Relaxed structures: Co4AlIn2Ge

Biaxial strain was applied to Co4AlIn2Ge in the (001) plane. Positive strain is tensile. Indices refer to the conventional cell of the ordered crystal (Pmmm). The atoms and the rest of the lattice relaxed, so that the only stress is the imposed one.

Co4AlIn2Ge (Pmmm), spin-polarized, relaxed in GAM (VASP):
{"group": "Pmmm", "cell": {"a": 3.025, "b": 4.244, "c": 8.509}, "sites": [["Al", "1f", 0.5, 0.5, 0], ["Co", "1a", 0, 0, 0], ["Co", "1c", 0, 0, 0.5], ["Co", "2r", 0, 0.5, 0.2625], ["Ge", "1h", 0.5, 0.5, 0.5], ["In", "2s", 0.5, 0, 0.2472]]}

Co4AlIn2Ge (Pmmm), spin-polarized, relaxed in r2SCAN+rVV10 (our DFT code):
{"group": "Pmmm", "cell": {"a": 2.992, "b": 4.208, "c": 8.433}, "sites": [["Al", "1f", 0.5, 0.5, 0], ["Co", "1a", 0, 0, 0], ["Co", "1c", 0, 0, 0.5], ["Co", "2r", 0, 0.5, 0.2663], ["Ge", "1h", 0.5, 0.5, 0.5], ["In", "2s", 0.5, 0, 0.2452]]}

Co4AlIn2Ge (Pmmm), +1.5% biaxial strain in the (001) plane, spin-polarized, relaxed in r2SCAN (our DFT code):
{"group": "Pmmm", "cell": {"a": 3.047, "b": 4.287, "c": 8.371}, "sites": [["Al", "1f", 0.5, 0.5, 0], ["Co", "1a", 0, 0, 0], ["Co", "1c", 0, 0, 0.5], ["Co", "2r", 0, 0.5, 0.2668], ["Ge", "1h", 0.5, 0.5, 0.5], ["In", "2s", 0.5, 0, 0.2455]]}

Co4AlIn2Ge (Pmmm), +1.5% biaxial strain in the (001) plane, spin-polarized, relaxed in PBEsol (our DFT code):
{"group": "Pmmm", "cell": {"a": 3.036, "b": 4.248, "c": 8.314}, "sites": [["Al", "1f", 0.5, 0.5, 0], ["Co", "1a", 0, 0, 0], ["Co", "1c", 0, 0, 0.5], ["Co", "2r", 0, 0.5, 0.2694], ["Ge", "1h", 0.5, 0.5, 0.5], ["In", "2s", 0.5, 0, 0.2456]]}

Co4AlIn2Ge (Pmmm), +1.5% biaxial strain in the (001) plane, spin-polarized, relaxed in GAM (VASP):
{"group": "Pmmm", "cell": {"a": 3.07, "b": 4.309, "c": 8.448}, "sites": [["Al", "1f", 0.5, 0.5, 0], ["Co", "1a", 0, 0, 0], ["Co", "1c", 0, 0, 0.5], ["Co", "2r", 0, 0.5, 0.2619], ["Ge", "1h", 0.5, 0.5, 0.5], ["In", "2s", 0.5, 0, 0.2475]]}

Co4AlIn2Ge (Pmmm), +1.5% biaxial strain in the (001) plane, spin-polarized, relaxed in r2SCAN+rVV10 (our DFT code):
{"group": "Pmmm", "cell": {"a": 3.035, "b": 4.272, "c": 8.342}, "sites": [["Al", "1f", 0.5, 0.5, 0], ["Co", "1a", 0, 0, 0], ["Co", "1c", 0, 0, 0.5], ["Co", "2r", 0, 0.5, 0.2664], ["Ge", "1h", 0.5, 0.5, 0.5], ["In", "2s", 0.5, 0, 0.2457]]}

Co4AlIn2Ge (Pmmm), +3% biaxial strain in the (001) plane, spin-polarized, relaxed in r2SCAN (our DFT code):
{"group": "Pmmm", "cell": {"a": 3.092, "b": 4.35, "c": 8.278}, "sites": [["Al", "1f", 0.5, 0.5, 0], ["Co", "1a", 0, 0, 0], ["Co", "1c", 0, 0, 0.5], ["Co", "2r", 0, 0.5, 0.2668], ["Ge", "1h", 0.5, 0.5, 0.5], ["In", "2s", 0.5, 0, 0.246]]}

Co4AlIn2Ge (Pmmm), +3% biaxial strain in the (001) plane, spin-polarized, relaxed in PBEsol (our DFT code):
{"group": "Pmmm", "cell": {"a": 3.081, "b": 4.311, "c": 8.211}, "sites": [["Al", "1f", 0.5, 0.5, 0], ["Co", "1a", 0, 0, 0], ["Co", "1c", 0, 0, 0.5], ["Co", "2r", 0, 0.5, 0.2687], ["Ge", "1h", 0.5, 0.5, 0.5], ["In", "2s", 0.5, 0, 0.2461]]}

Co4AlIn2Ge (Pmmm), +3% biaxial strain in the (001) plane, spin-polarized, relaxed in GAM (VASP):
{"group": "Pmmm", "cell": {"a": 3.116, "b": 4.372, "c": 8.388}, "sites": [["Al", "1f", 0.5, 0.5, 0], ["Co", "1a", 0, 0, 0], ["Co", "1c", 0, 0, 0.5], ["Co", "2r", 0, 0.5, 0.2615], ["Ge", "1h", 0.5, 0.5, 0.5], ["In", "2s", 0.5, 0, 0.2477]]}

Co4AlIn2Ge (Pmmm), +3% biaxial strain in the (001) plane, spin-polarized, relaxed in r2SCAN+rVV10 (our DFT code):
{"group": "Pmmm", "cell": {"a": 3.08, "b": 4.335, "c": 8.249}, "sites": [["Al", "1f", 0.5, 0.5, 0], ["Co", "1a", 0, 0, 0], ["Co", "1c", 0, 0, 0.5], ["Co", "2r", 0, 0.5, 0.2665], ["Ge", "1h", 0.5, 0.5, 0.5], ["In", "2s", 0.5, 0, 0.2461]]}

Co4AlIn2Ge (Pmmm), +4.5% biaxial strain in the (001) plane, spin-polarized, relaxed in r2SCAN (our DFT code):
{"group": "Pmmm", "cell": {"a": 3.137, "b": 4.414, "c": 8.184}, "sites": [["Al", "1f", 0.5, 0.5, 0], ["Co", "1a", 0, 0, 0], ["Co", "1c", 0, 0, 0.5], ["Co", "2r", 0, 0.5, 0.267], ["Ge", "1h", 0.5, 0.5, 0.5], ["In", "2s", 0.5, 0, 0.2465]]}

Co4AlIn2Ge (Pmmm), +4.5% biaxial strain in the (001) plane, spin-polarized, relaxed in PBEsol (our DFT code):
{"group": "Pmmm", "cell": {"a": 3.126, "b": 4.374, "c": 8.11}, "sites": [["Al", "1f", 0.5, 0.5, 0], ["Co", "1a", 0, 0, 0], ["Co", "1c", 0, 0, 0.5], ["Co", "2r", 0, 0.5, 0.2684], ["Ge", "1h", 0.5, 0.5, 0.5], ["In", "2s", 0.5, 0, 0.2466]]}

Co4AlIn2Ge (Pmmm), +4.5% biaxial strain in the (001) plane, spin-polarized, relaxed in GAM (VASP):
{"group": "Pmmm", "cell": {"a": 3.161, "b": 4.436, "c": 8.327}, "sites": [["Al", "1f", 0.5, 0.5, 0], ["Co", "1a", 0, 0, 0], ["Co", "1c", 0, 0, 0.5], ["Co", "2r", 0, 0.5, 0.2612], ["Ge", "1h", 0.5, 0.5, 0.5], ["In", "2s", 0.5, 0, 0.2477]]}

Co4AlIn2Ge (Pmmm), +4.5% biaxial strain in the (001) plane, spin-polarized, relaxed in r2SCAN+rVV10 (our DFT code):
{"group": "Pmmm", "cell": {"a": 3.125, "b": 4.398, "c": 8.157}, "sites": [["Al", "1f", 0.5, 0.5, 0], ["Co", "1a", 0, 0, 0], ["Co", "1c", 0, 0, 0.5], ["Co", "2r", 0, 0.5, 0.2667], ["Ge", "1h", 0.5, 0.5, 0.5], ["In", "2s", 0.5, 0, 0.2466]]}

Co4AlIn2Ge (Pmmm), +4.5% biaxial strain in the (001) plane, other dimensions held, spin-polarized, relaxed in r2SCAN (our DFT code):
{"group": "Pmmm", "cell": {"a": 3.137, "b": 4.414, "c": 8.465}, "sites": [["Al", "1f", 0.5, 0.5, 0], ["Co", "1a", 0, 0, 0], ["Co", "1c", 0, 0, 0.5], ["Co", "2r", 0, 0.5, 0.2699], ["Ge", "1h", 0.5, 0.5, 0.5], ["In", "2s", 0.5, 0, 0.2459]]}

Co4AlIn2Ge (Pmmm), +4.5% biaxial strain in the (001) plane, other dimensions held, spin-polarized, relaxed in PBEsol (our DFT code):
{"group": "Pmmm", "cell": {"a": 3.126, "b": 4.374, "c": 8.42}, "sites": [["Al", "1f", 0.5, 0.5, 0], ["Co", "1a", 0, 0, 0], ["Co", "1c", 0, 0, 0.5], ["Co", "2r", 0, 0.5, 0.2746], ["Ge", "1h", 0.5, 0.5, 0.5], ["In", "2s", 0.5, 0, 0.246]]}

Co4AlIn2Ge (Pmmm), +4.5% biaxial strain in the (001) plane, other dimensions held, spin-polarized, relaxed in GAM (VASP):
{"group": "Pmmm", "cell": {"a": 3.161, "b": 4.436, "c": 8.507}, "sites": [["Al", "1f", 0.5, 0.5, 0], ["Co", "1a", 0, 0, 0], ["Co", "1c", 0, 0, 0.5], ["Co", "2r", 0, 0.5, 0.2622], ["Ge", "1h", 0.5, 0.5, 0.5], ["In", "2s", 0.5, 0, 0.2475]]}

Co4AlIn2Ge (Pmmm), +4.5% biaxial strain in the (001) plane, other dimensions held, spin-polarized, relaxed in r2SCAN+rVV10 (our DFT code):
{"group": "Pmmm", "cell": {"a": 3.125, "b": 4.398, "c": 8.436}, "sites": [["Al", "1f", 0.5, 0.5, 0], ["Co", "1a", 0, 0, 0], ["Co", "1c", 0, 0, 0.5], ["Co", "2r", 0, 0.5, 0.2696], ["Ge", "1h", 0.5, 0.5, 0.5], ["In", "2s", 0.5, 0, 0.246]]}
